Computed properties of Cs2Mg2CuAgSe4 (C2/m)

Cs2Mg2CuAgSe4 was derived from CsMgCuSe2 (Cmme) by replacing 50% of the Cu by Ag in an ordered pattern.

How was it computed?
Structure relaxed by HSE06 in our DFT code. Relaxed separately: r2SCAN (our DFT code) and the machine-learned potential PET-OMat-S.

Computing times, on virtual CPUs of a shared AMD EPYC server
Method | k-points | One run
HSE06 (our DFT code) | 4×4×4 | 89 s on 4 CPUs
r2SCAN (our DFT code) | 4×4×4 | 70 s on 1 CPU
mBJ (VASP) | 4×4×4 | not given
DD-RSH-CAM (VASP) | 2×2×2 | not given
PET-OMat-S | n/a | under 1 s on 1 CPU
One run is the wall time to compute the 10-atom cell from scratch, at fixed geometry with those k-points, plus any analysis of its bands, orbitals and charges, which differs between methods. One run of DD-RSH-CAM (VASP) leaves out the run for its permittivity.

What does the calculation predict?
Property | HSE06 | r2SCAN | PET-OMat-S
Band gap (eV) | 3.24 | 2.61 | n/a
Formation energy (eV/atom) | −1.105 | −1.129 | −0.968
Volume per atom (Å³) | 30.38 | 29.72 | 30.60
Bulk modulus (GPa) | n/a | n/a | 17
Shear modulus (GPa) | n/a | n/a | 8

In HSE06 the gap is direct. LDA in the program VASP disagrees on the volume per atom, giving 26.97 Å³. The hybrid DD-RSH-CAM in the program VASP disagrees on the band gap, giving 4.21 eV.

What is known of its stability?
At 0 K, HSE06 finds no imaginary vibration at the zone centre, though PBEsol in our DFT code finds it unstable, with imaginary vibration at the zone centre (down to 34i cm⁻¹).

Where are the atoms?
data_Cs2Mg2CuAgSe4
_symmetry_space_group_name_H-M 'C2/m'
_symmetry_Int_Tables_number 12
_cell_length_a 14.821
_cell_length_b 6.504
_cell_length_c 6.305
_cell_angle_alpha 90
_cell_angle_beta 91.13
_cell_angle_gamma 90
loop_
_atom_site_label
_atom_site_fract_x
_atom_site_fract_y
_atom_site_fract_z
Mg1 0 0.2493 0.5
Ag1 0 0 0
Cu1 0 0.5 0
Se1 0.1083 0 0.7024
Se2 0.5991 0 0.2812
Cs1 0.2526 0 0.232